Relaxed structures: SrMoO4

In SrMoO4, a fraction x of the Sr atoms was replaced by Ca. Every composition used one cell of 12 atoms with 2 of these sites, and the atoms and the lattice relaxed.

SrMoO4 (I41/a), relaxed in r2SCAN (VASP):
{"group": "I4_1/a", "origin": 2, "cell": {"a": 5.42, "c": 11.985}, "sites": [["Mo", "4b", 0, 0.25, 0.625], ["O", "16f", 0.1385, 0.4861, 0.7067], ["Sr", "4a", 0, 0.25, 0.125]]}

SrMoO4 (I41/a), relaxed in rVV10+U (VASP):
{"group": "I4_1/a", "origin": 2, "cell": {"a": 5.441, "c": 12.06}, "sites": [["Mo", "4b", 0, 0.25, 0.625], ["O", "16f", 0.1394, 0.4876, 0.7069], ["Sr", "4a", 0, 0.25, 0.125]]}

SrMoO4 (I41/a), relaxed in LDA (SIESTA):
{"group": "I4_1/a", "origin": 2, "cell": {"a": 5.325, "c": 11.709}, "sites": [["Mo", "4a", 0, 0.25, 0.125], ["O", "16f", 0.146, 0.4869, 0.2091], ["Sr", "4b", 0, 0.25, 0.625]]}

SrCaMo2O8 (I-4), relaxed in r2SCAN (VASP):
{"group": "I-4", "cell": {"a": 5.332, "c": 11.688}, "sites": [["Ca", "2d", 0, 0.5, 0.75], ["Mo", "2b", 0, 0, 0.5], ["Mo", "2c", 0, 0.5, 0.25], ["O", "8g", 0.1375, 0.2406, 0.5849], ["O", "8g", 0.1514, 0.7371, 0.1684], ["Sr", "2a", 0, 0, 0]]}

SrCaMo2O8 (I-4), relaxed in PBEsol (GPAW):
{"group": "I-4", "cell": {"a": 5.294, "c": 11.612}, "sites": [["Ca", "2d", 0, 0.5, 0.75], ["Mo", "2b", 0, 0, 0.5], ["Mo", "2c", 0, 0.5, 0.25], ["O", "8g", 0.1371, 0.241, 0.5851], ["O", "8g", 0.1512, 0.7374, 0.1682], ["Sr", "2a", 0, 0, 0]]}

SrCaMo2O8 (I-4), relaxed in rVV10+U (VASP):
{"group": "I-4", "cell": {"a": 5.351, "c": 11.751}, "sites": [["Ca", "2d", 0, 0.5, 0.75], ["Mo", "2b", 0, 0, 0.5], ["Mo", "2c", 0, 0.5, 0.25], ["O", "8g", 0.1378, 0.2426, 0.5853], ["O", "8g", 0.153, 0.7389, 0.1684], ["Sr", "2a", 0, 0, 0]]}

SrCaMo2O8 (I-4), relaxed in HSE06 (VASP):
{"group": "I-4", "cell": {"a": 5.342, "c": 11.763}, "sites": [["Ca", "2d", 0, 0.5, 0.75], ["Mo", "2b", 0, 0, 0.5], ["Mo", "2c", 0, 0.5, 0.25], ["O", "8g", 0.1334, 0.24, 0.5835], ["O", "8g", 0.1465, 0.7367, 0.1695], ["Sr", "2a", 0, 0, 0]]}

SrCaMo2O8 (I-4), relaxed in LDA (SIESTA):
{"group": "I-4", "cell": {"a": 5.241, "c": 11.394}, "sites": [["Ca", "2d", 0, 0.5, 0.75], ["Mo", "2b", 0, 0, 0.5], ["Mo", "2c", 0, 0.5, 0.25], ["O", "8g", 0.1441, 0.242, 0.5877], ["O", "8g", 0.1598, 0.7377, 0.1661], ["Sr", "2a", 0, 0, 0]]}
